Relaxed structures: BiNbS2Se2

Sheets with different numbers of (100) layers were taken from layered BiNbS2Se2, stacked as in the bulk. Indices refer to the conventional cell of the ordered crystal (Pm). Each sheet stands free in vacuum, and its atoms and in-plane lattice relaxed.

A sheet of BiNbS2Se2 (Pm), 1 layer, relaxed in PBE+D3(BJ) (GPAW):
6
Lattice="6.9132 0 0 0 3.6876 0 0 0 16.1882" pbc="T T F"
Se 5.46 1.844 6.481
Se 2.507 0 6.673
Bi 6.891 0 7.921
Nb 3.359 1.844 8.436
S 4.51 0 9.548
S 1.469 1.844 9.676

A sheet of BiNbS2Se2 (Pm), 2 layers, relaxed in PBE+D3(BJ) (GPAW):
12
Lattice="6.9199 0 0 0 3.6788 0 0 0 21.8914" pbc="T T F"
Se 5.484 1.839 6.47
Se 2.481 0 6.629
Bi 6.899 0 7.932
Nb 3.355 1.839 8.378
S 4.492 0 9.509
S 1.5 1.839 9.673
Se 5.651 1.839 12.211
Se 2.685 0 12.404
Bi 0.164 0 13.654
Nb 3.544 1.839 14.155
S 4.701 0 15.274
S 1.654 1.839 15.401

A sheet of BiNbS2Se2 (Pm), 3 layers, relaxed in PBE+D3(BJ) (GPAW):
18
Lattice="6.9209 0 0 0 3.6765 0 0 0 27.5945" pbc="T T F"
Se 5.482 1.838 6.459
Se 2.48 0 6.618
Bi 6.899 0 7.92
Nb 3.354 1.838 8.367
S 4.491 0 9.503
S 1.498 1.838 9.659
Se 5.669 1.838 12.203
Se 2.657 0 12.363
Bi 0.167 0 13.666
Nb 3.539 1.838 14.098
S 4.676 0 15.236
S 1.682 1.838 15.398
Se 5.835 1.838 17.922
Se 2.868 0 18.117
Bi 0.347 0 19.367
Nb 3.728 1.838 19.867
S 4.886 0 20.987
S 1.838 1.838 21.113
